Relaxed structures: Al5Sb3As2

Biaxial strain was applied to Al5Sb3As2 in the (001) plane. Positive strain is tensile. Indices refer to the conventional cell of the ordered crystal (Cm). On the cubic axes of the simpler crystal in which Sb and As aren't told apart, (001) is of the type {311}. The atoms and the rest of the lattice relaxed, so that the only stress is the imposed one.

Al5Sb3As2 (Cm), +0.75% biaxial strain in the (001) plane, relaxed in HSE06 (our DFT code):
{"group": "Cm", "cell": {"a": 14.09, "b": 4.256, "c": 10.346, "beta": 120.0}, "sites": [["Al", "2a", 0.0994, 0.5, 0.387], ["Al", "2a", 0.2124, 0, 0.8157], ["Al", "2a", 0.2854, 0.5, 0.1821], ["Al", "2a", 0.4047, 0, 0.6011], ["Al", "2a", 0.4979, 0.5, 0.0143], ["As", "2a", 0.0951, 0.5, 0.1449], ["As", "2a", 0.3025, 0.5, 0.9536], ["Sb", "2a", 0.0071, 0, 0.7629], ["Sb", "2a", 0.201, 0, 0.5505], ["Sb", "2a", 0.3944, 0, 0.338]]}

Al5Sb3As2 (Cm), +0.75% biaxial strain in the (001) plane, relaxed in PBEsol (our DFT code):
{"group": "Cm", "cell": {"a": 14.061, "b": 4.254, "c": 10.322, "beta": 120.09}, "sites": [["Al", "2a", 0.0022, 0, 0.9852], ["Al", "2a", 0.095, 0.5, 0.3988], ["Al", "2a", 0.2151, 0, 0.8184], ["Al", "2a", 0.2872, 0.5, 0.1838], ["Al", "2a", 0.4005, 0, 0.6133], ["As", "2a", 0.1975, 0, 0.0465], ["As", "2a", 0.4052, 0, 0.8557], ["Sb", "2a", 0.1057, 0.5, 0.6625], ["Sb", "2a", 0.299, 0.5, 0.4494], ["Sb", "2a", 0.4926, 0.5, 0.2365]]}

Al5Sb3As2 (Cm), +0.75% biaxial strain in the (001) plane, relaxed in r2SCAN (our DFT code):
{"group": "Cm", "cell": {"a": 14.096, "b": 4.262, "c": 10.351, "beta": 120.04}, "sites": [["Al", "2a", 0.0021, 0, 0.9855], ["Al", "2a", 0.0952, 0.5, 0.3988], ["Al", "2a", 0.2149, 0, 0.8182], ["Al", "2a", 0.2873, 0.5, 0.1839], ["Al", "2a", 0.4006, 0, 0.6133], ["As", "2a", 0.1974, 0, 0.0463], ["As", "2a", 0.405, 0, 0.8553], ["Sb", "2a", 0.1057, 0.5, 0.6622], ["Sb", "2a", 0.299, 0.5, 0.4495], ["Sb", "2a", 0.4927, 0.5, 0.2369]]}

Al5Sb3As2 (Cm), +0.75% biaxial strain in the (001) plane, relaxed in BEEF-vdW (VASP):
{"group": "Cm", "cell": {"a": 14.263, "b": 4.313, "c": 10.475, "beta": 120.02}, "sites": [["Al", "2a", 0.0023, 0, 0.9857], ["Al", "2a", 0.0952, 0.5, 0.3987], ["Al", "2a", 0.2147, 0, 0.8178], ["Al", "2a", 0.2874, 0.5, 0.1842], ["Al", "2a", 0.4005, 0, 0.6133], ["As", "2a", 0.1976, 0, 0.0462], ["As", "2a", 0.405, 0, 0.8553], ["Sb", "2a", 0.1056, 0.5, 0.6621], ["Sb", "2a", 0.2989, 0.5, 0.4497], ["Sb", "2a", 0.4929, 0.5, 0.2371]]}

Al5Sb3As2 (Cm), +1.5% biaxial strain in the (001) plane, relaxed in HSE06 (our DFT code):
{"group": "Cm", "cell": {"a": 14.195, "b": 4.288, "c": 10.34, "beta": 120.51}, "sites": [["Al", "2a", 0.0022, 0, 0.9857], ["Al", "2a", 0.0954, 0.5, 0.3985], ["Al", "2a", 0.2147, 0, 0.8177], ["Al", "2a", 0.2877, 0.5, 0.1841], ["Al", "2a", 0.4008, 0, 0.6129], ["As", "2a", 0.1974, 0, 0.0464], ["As", "2a", 0.4049, 0, 0.8554], ["Sb", "2a", 0.1055, 0.5, 0.6623], ["Sb", "2a", 0.2987, 0.5, 0.4498], ["Sb", "2a", 0.4926, 0.5, 0.2372]]}

Al5Sb3As2 (Cm), +1.5% biaxial strain in the (001) plane, relaxed in PBEsol (our DFT code):
{"group": "Cm", "cell": {"a": 14.166, "b": 4.286, "c": 10.315, "beta": 120.64}, "sites": [["Al", "2a", 0.0023, 0, 0.9852], ["Al", "2a", 0.0951, 0.5, 0.3984], ["Al", "2a", 0.2153, 0, 0.8182], ["Al", "2a", 0.2872, 0.5, 0.1835], ["Al", "2a", 0.4007, 0, 0.6132], ["As", "2a", 0.1974, 0, 0.0465], ["As", "2a", 0.4052, 0, 0.856], ["Sb", "2a", 0.1057, 0.5, 0.6628], ["Sb", "2a", 0.2988, 0.5, 0.4497], ["Sb", "2a", 0.4923, 0.5, 0.2365]]}

Al5Sb3As2 (Cm), +1.5% biaxial strain in the (001) plane, relaxed in r2SCAN (our DFT code):
{"group": "Cm", "cell": {"a": 14.201, "b": 4.293, "c": 10.346, "beta": 120.55}, "sites": [["Al", "2a", 0.0023, 0, 0.9855], ["Al", "2a", 0.0953, 0.5, 0.3984], ["Al", "2a", 0.215, 0, 0.818], ["Al", "2a", 0.2873, 0.5, 0.1837], ["Al", "2a", 0.4008, 0, 0.6132], ["As", "2a", 0.1973, 0, 0.0463], ["As", "2a", 0.405, 0, 0.8555], ["Sb", "2a", 0.1057, 0.5, 0.6625], ["Sb", "2a", 0.2988, 0.5, 0.4498], ["Sb", "2a", 0.4924, 0.5, 0.237]]}

Al5Sb3As2 (Cm), +1.5% biaxial strain in the (001) plane, relaxed in BEEF-vdW (VASP):
{"group": "Cm", "cell": {"a": 14.369, "b": 4.345, "c": 10.47, "beta": 120.52}, "sites": [["Al", "2a", 0.0024, 0, 0.9857], ["Al", "2a", 0.0952, 0.5, 0.3984], ["Al", "2a", 0.2147, 0, 0.8176], ["Al", "2a", 0.2875, 0.5, 0.184], ["Al", "2a", 0.4007, 0, 0.6131], ["As", "2a", 0.1975, 0, 0.0462], ["As", "2a", 0.405, 0, 0.8555], ["Sb", "2a", 0.1055, 0.5, 0.6623], ["Sb", "2a", 0.2987, 0.5, 0.4499], ["Sb", "2a", 0.4926, 0.5, 0.2372]]}

Al5Sb3As2 (Cm), +2.25% biaxial strain in the (001) plane, relaxed in HSE06 (our DFT code):
{"group": "Cm", "cell": {"a": 14.3, "b": 4.32, "c": 10.335, "beta": 121.02}, "sites": [["Al", "2a", 0.0991, 0.5, 0.3872], ["Al", "2a", 0.2123, 0, 0.8161], ["Al", "2a", 0.2852, 0.5, 0.1825], ["Al", "2a", 0.4045, 0, 0.6018], ["Al", "2a", 0.4977, 0.5, 0.0143], ["As", "2a", 0.0951, 0.5, 0.1444], ["As", "2a", 0.3027, 0.5, 0.9536], ["Sb", "2a", 0.0076, 0, 0.7627], ["Sb", "2a", 0.2015, 0, 0.55], ["Sb", "2a", 0.3945, 0, 0.3375]]}

Al5Sb3As2 (Cm), +2.25% biaxial strain in the (001) plane, relaxed in PBEsol (our DFT code):
{"group": "Cm", "cell": {"a": 14.271, "b": 4.317, "c": 10.309, "beta": 121.2}, "sites": [["Al", "2a", 0.0991, 0.5, 0.3869], ["Al", "2a", 0.2128, 0, 0.8167], ["Al", "2a", 0.2846, 0.5, 0.1819], ["Al", "2a", 0.4048, 0, 0.6019], ["Al", "2a", 0.4975, 0.5, 0.0149], ["As", "2a", 0.0947, 0.5, 0.1437], ["As", "2a", 0.3027, 0.5, 0.9535], ["Sb", "2a", 0.008, 0, 0.7634], ["Sb", "2a", 0.2015, 0, 0.5501], ["Sb", "2a", 0.3943, 0, 0.3369]]}

Al5Sb3As2 (Cm), +2.25% biaxial strain in the (001) plane, relaxed in r2SCAN (our DFT code):
{"group": "Cm", "cell": {"a": 14.306, "b": 4.325, "c": 10.342, "beta": 121.07}, "sites": [["Al", "2a", 0.099, 0.5, 0.3869], ["Al", "2a", 0.2126, 0, 0.8165], ["Al", "2a", 0.2849, 0.5, 0.1821], ["Al", "2a", 0.4046, 0, 0.6019], ["Al", "2a", 0.4976, 0.5, 0.0145], ["As", "2a", 0.0949, 0.5, 0.1442], ["As", "2a", 0.3028, 0.5, 0.9537], ["Sb", "2a", 0.0078, 0, 0.7629], ["Sb", "2a", 0.2014, 0, 0.55], ["Sb", "2a", 0.3943, 0, 0.3373]]}

Al5Sb3As2 (Cm), +2.25% biaxial strain in the (001) plane, relaxed in BEEF-vdW (VASP):
{"group": "Cm", "cell": {"a": 14.475, "b": 4.377, "c": 10.466, "beta": 121.03}, "sites": [["Al", "2a", 0.0026, 0, 0.9857], ["Al", "2a", 0.0953, 0.5, 0.3981], ["Al", "2a", 0.2148, 0, 0.8174], ["Al", "2a", 0.2876, 0.5, 0.1839], ["Al", "2a", 0.4008, 0, 0.613], ["As", "2a", 0.1974, 0, 0.0463], ["As", "2a", 0.4051, 0, 0.8558], ["Sb", "2a", 0.1055, 0.5, 0.6625], ["Sb", "2a", 0.2985, 0.5, 0.4501], ["Sb", "2a", 0.4924, 0.5, 0.2373]]}

Al5Sb3As2 (Cm), +2.25% biaxial strain in the (001) plane, other dimensions held, relaxed in HSE06 (our DFT code):
{"group": "Cm", "cell": {"a": 14.3, "b": 4.32, "c": 10.41, "beta": 120.04}, "sites": [["Al", "2a", 0.0022, 0, 0.9859], ["Al", "2a", 0.0956, 0.5, 0.3985], ["Al", "2a", 0.2142, 0, 0.8171], ["Al", "2a", 0.288, 0.5, 0.1843], ["Al", "2a", 0.4007, 0, 0.6126], ["As", "2a", 0.1974, 0, 0.0464], ["As", "2a", 0.4047, 0, 0.8551], ["Sb", "2a", 0.1054, 0.5, 0.6621], ["Sb", "2a", 0.2988, 0.5, 0.45], ["Sb", "2a", 0.493, 0.5, 0.2379]]}

Al5Sb3As2 (Cm), +2.25% biaxial strain in the (001) plane, other dimensions held, relaxed in PBEsol (our DFT code):
{"group": "Cm", "cell": {"a": 14.27, "b": 4.317, "c": 10.389, "beta": 120.1}, "sites": [["Al", "2a", 0.0994, 0.5, 0.3871], ["Al", "2a", 0.2125, 0, 0.8163], ["Al", "2a", 0.2853, 0.5, 0.1825], ["Al", "2a", 0.4046, 0, 0.6016], ["Al", "2a", 0.4978, 0.5, 0.0146], ["As", "2a", 0.095, 0.5, 0.1443], ["As", "2a", 0.3026, 0.5, 0.9536], ["Sb", "2a", 0.0073, 0, 0.7626], ["Sb", "2a", 0.2011, 0, 0.55], ["Sb", "2a", 0.3944, 0, 0.3374]]}

Al5Sb3As2 (Cm), +2.25% biaxial strain in the (001) plane, other dimensions held, relaxed in r2SCAN (our DFT code):
{"group": "Cm", "cell": {"a": 14.306, "b": 4.325, "c": 10.416, "beta": 120.07}, "sites": [["Al", "2a", 0.0022, 0, 0.9857], ["Al", "2a", 0.0955, 0.5, 0.3984], ["Al", "2a", 0.2145, 0, 0.8174], ["Al", "2a", 0.2876, 0.5, 0.1839], ["Al", "2a", 0.4007, 0, 0.613], ["As", "2a", 0.1973, 0, 0.0463], ["As", "2a", 0.4048, 0, 0.8553], ["Sb", "2a", 0.1056, 0.5, 0.6623], ["Sb", "2a", 0.2988, 0.5, 0.4501], ["Sb", "2a", 0.4928, 0.5, 0.2377]]}

Al5Sb3As2 (Cm), +2.25% biaxial strain in the (001) plane, other dimensions held, relaxed in BEEF-vdW (VASP):
{"group": "Cm", "cell": {"a": 14.475, "b": 4.377, "c": 10.539, "beta": 120.06}, "sites": [["Al", "2a", 0.0024, 0, 0.9859], ["Al", "2a", 0.0954, 0.5, 0.3983], ["Al", "2a", 0.2142, 0, 0.817], ["Al", "2a", 0.2878, 0.5, 0.1842], ["Al", "2a", 0.4006, 0, 0.6129], ["As", "2a", 0.1975, 0, 0.0462], ["As", "2a", 0.4048, 0, 0.8553], ["Sb", "2a", 0.1054, 0.5, 0.6621], ["Sb", "2a", 0.2988, 0.5, 0.4502], ["Sb", "2a", 0.493, 0.5, 0.2379]]}
